Relaxed structures: HfS

In HfS, every S atom was replaced by Se or Te. Each began in the structure of HfS, and the atoms and the lattice relaxed within its symmetry.

HfS (I41md), relaxed in optB86b-vdW (VASP):
{"group": "I4_1md", "cell": {"a": 3.392, "c": 11.792}, "sites": [["Hf", "4a", 0, 0, 0.7501], ["S", "4a", 0, 0, 0.3333]]}

HfS (I41md), relaxed in vdW-DF3-opt1 (Quantum ESPRESSO):
{"group": "I4_1md", "cell": {"a": 3.389, "c": 11.79}, "sites": [["Hf", "4a", 0, 0, 0.7501], ["S", "4a", 0, 0, 0.3333]]}

HfS (I41md), relaxed in LAK (VASP):
{"group": "I4_1md", "cell": {"a": 3.425, "c": 11.92}, "sites": [["Hf", "4a", 0, 0, 0.75], ["S", "4a", 0, 0, 0.3334]]}

HfS (I41md), relaxed in HSE06 (VASP):
{"group": "I4_1md", "cell": {"a": 3.376, "c": 11.769}, "sites": [["Hf", "4a", 0, 0, 0.75], ["S", "4a", 0, 0, 0.3334]]}

HfSe (I41md), relaxed in optB86b-vdW (VASP):
{"group": "I4_1md", "cell": {"a": 3.549, "c": 12.226}, "sites": [["Hf", "4a", 0, 0, 0.7503], ["Se", "4a", 0, 0, 0.3331]]}

HfSe (I41md), relaxed in vdW-DF3-opt1 (Quantum ESPRESSO):
{"group": "I4_1md", "cell": {"a": 3.543, "c": 12.213}, "sites": [["Hf", "4a", 0, 0, 0.7503], ["Se", "4a", 0, 0, 0.3331]]}

HfSe (I41md), relaxed in LAK (VASP):
{"group": "I4_1md", "cell": {"a": 3.579, "c": 12.383}, "sites": [["Hf", "4a", 0, 0, 0.7501], ["Se", "4a", 0, 0, 0.3333]]}

HfSe (I41md), relaxed in HSE06 (VASP):
{"group": "I4_1md", "cell": {"a": 3.527, "c": 12.201}, "sites": [["Hf", "4a", 0, 0, 0.7502], ["Se", "4a", 0, 0, 0.3332]]}

HfSe (I41md), relaxed in LDA (SIESTA):
{"group": "I4_1md", "cell": {"a": 3.511, "c": 12.104}, "sites": [["Hf", "4a", 0, 0, 0.7504], ["Se", "4a", 0, 0, 0.333]]}

HfTe (I41md), relaxed in r2SCAN (our DFT code):
{"group": "I4_1md", "cell": {"a": 3.789, "c": 13.098}, "sites": [["Hf", "4a", 0, 0, 0.7501], ["Te", "4a", 0, 0, 0.3333]]}

HfTe (I41md), relaxed in optB86b-vdW (VASP):
{"group": "I4_1md", "cell": {"a": 3.792, "c": 12.96}, "sites": [["Hf", "4a", 0, 0, 0.7504], ["Te", "4a", 0, 0, 0.333]]}

HfTe (I41md), relaxed in vdW-DF3-opt1 (Quantum ESPRESSO):
{"group": "I4_1md", "cell": {"a": 3.792, "c": 12.973}, "sites": [["Hf", "4a", 0, 0, 0.7503], ["Te", "4a", 0, 0, 0.3331]]}

HfTe (I41md), relaxed in LAK (VASP):
{"group": "I4_1md", "cell": {"a": 3.821, "c": 13.225}, "sites": [["Hf", "4a", 0, 0, 0.75], ["Te", "4a", 0, 0, 0.3334]]}

HfTe (I41md), relaxed in HSE06 (VASP):
{"group": "I4_1md", "cell": {"a": 3.767, "c": 12.971}, "sites": [["Hf", "4a", 0, 0, 0.7502], ["Te", "4a", 0, 0, 0.3332]]}

HfTe (I41md), relaxed in LDA (SIESTA):
{"group": "I4_1md", "cell": {"a": 3.748, "c": 12.816}, "sites": [["Hf", "4a", 0, 0, 0.7504], ["Te", "4a", 0, 0, 0.333]]}

HfSe (I41md), held on the lattice of HfS, relaxed in r2SCAN (our DFT code):
{"group": "I4_1md", "cell": {"a": 3.399, "c": 11.848}, "sites": [["Hf", "4a", 0, 0, 0.7499], ["Se", "4a", 0, 0, 0.3335]]}

HfSe (I41md), held on the lattice of HfS, relaxed in PBEsol (GPAW):
{"group": "I4_1md", "cell": {"a": 3.372, "c": 11.75}, "sites": [["Hf", "4a", 0, 0, 0.7499], ["Se", "4a", 0, 0, 0.3335]]}

HfSe (I41md), held on the lattice of HfS, relaxed in optB86b-vdW (VASP):
{"group": "I4_1md", "cell": {"a": 3.392, "c": 11.792}, "sites": [["Hf", "4a", 0, 0, 0.75], ["Se", "4a", 0, 0, 0.3334]]}

HfSe (I41md), held on the lattice of HfS, relaxed in vdW-DF3-opt1 (Quantum ESPRESSO):
{"group": "I4_1md", "cell": {"a": 3.389, "c": 11.791}, "sites": [["Hf", "4a", 0, 0, 0.75], ["Se", "4a", 0, 0, 0.3334]]}

HfSe (I41md), held on the lattice of HfS, relaxed in LAK (VASP):
{"group": "I4_1md", "cell": {"a": 3.425, "c": 11.92}, "sites": [["Hf", "4a", 0, 0, 0.7499], ["Se", "4a", 0, 0, 0.3335]]}

HfSe (I41md), held on the lattice of HfS, relaxed in HSE06 (VASP):
{"group": "I4_1md", "cell": {"a": 3.376, "c": 11.77}, "sites": [["Hf", "4a", 0, 0, 0.7499], ["Se", "4a", 0, 0, 0.3335]]}

HfSe (I41md), held on the lattice of HfS, relaxed in LDA (SIESTA):
{"group": "I4_1md", "cell": {"a": 3.342, "c": 11.655}, "sites": [["Hf", "4a", 0, 0, 0.75], ["Se", "4a", 0, 0, 0.3334]]}
